Tetragonal MgZnGa from first principles

This crystal was modelled from MgPdGa (I4mm) by replacing Pd by Zn.

How was it computed?
Our DFT code relaxed the cell in r2SCAN, with our DFT code's soft PAW datasets, plane waves to 500 eV, Gaussian smearing of 0.1 eV. A copy was also relaxed with PBEsol (our DFT code).

Computing times, on virtual CPUs of a shared AMD EPYC server
Method | k-points | One run
r2SCAN (our DFT code) | 12×12×12 | 35 s on 1 CPU
r2SCAN (VASP) | 12×12×12 | not given
PBEsol (our DFT code) | 12×12×12 | 31 s on 1 CPU
SCAN+rVV10 (VASP) | 12×12×12 | not given
SCAN (VASP) | 12×12×12 | not given
HSE06 (our DFT code) | 10×10×10 | 61 s on 4 CPUs
HSEsol (our DFT code) | 10×10×10 | 70 s on 4 CPUs
One run is the wall time to compute the 3-atom cell from scratch, at fixed geometry with those k-points, plus any analysis of its bands, orbitals and charges, which differs between methods.

A machine-learned potential finds that this structure, once disturbed, distorts and gains at least 72 meV per atom. The plasma energy is the unscreened one, from the bands' slopes on the Fermi surface, which was sampled on a fine grid of its own, and not on the k-mesh. It is not the plasmon's energy, which is shifted by transitions between bands. Among metals that have been measured, Drude fits to optical data mostly come within 10% of such values for simple and noble metals. They are up to about 40% lower for transition metals and their compounds, and lower still for strongly correlated ones. The mean over directions is a root mean square. The product ρλ of resistivity and mean free path follows from the Fermi surface alone, which was sampled on a fine grid of its own, and not on the k-mesh. It assumes one mean free path λ for all electrons, and gives neither ρ nor λ by itself. The smaller it is, the less resistivity a thin film's or wire's surfaces add. As a guide to real films it is rough: among metals that have been measured, fits to resistivity against thickness match it for some, and are larger for most, at times tenfold. The mean over directions is a harmonic one.

Where are the atoms?
data_MgZnGa
_symmetry_space_group_name_H-M 'I4mm'
_symmetry_Int_Tables_number 107
_cell_length_a 3.393
_cell_length_b 3.393
_cell_length_c 9.22
_cell_angle_alpha 90
_cell_angle_beta 90
_cell_angle_gamma 90
loop_
_atom_site_label
_atom_site_fract_x
_atom_site_fract_y
_atom_site_fract_z
Mg1 0 0 0.997
Ga1 0 0 0.3149
Zn1 0 0 0.6741

What does the calculation predict?
Property | r2SCAN | PBEsol
Formation energy (eV/atom) | −0.001 | −0.033
Volume per atom (Å³) | 17.69 | 17.61
Drude plasma energy (mean over directions), in eV | 9.95 | 9.64
Resistivity times mean free path, ρλ (mean over directions), in 10⁻¹⁶ Ω m² | 7.59 | 7.61

It has no band gap in r2SCAN. It has none in HSE06 or HSEsol either.

What is known of its stability?
At 0 K, PBEsol finds almost no stiffness against one strain.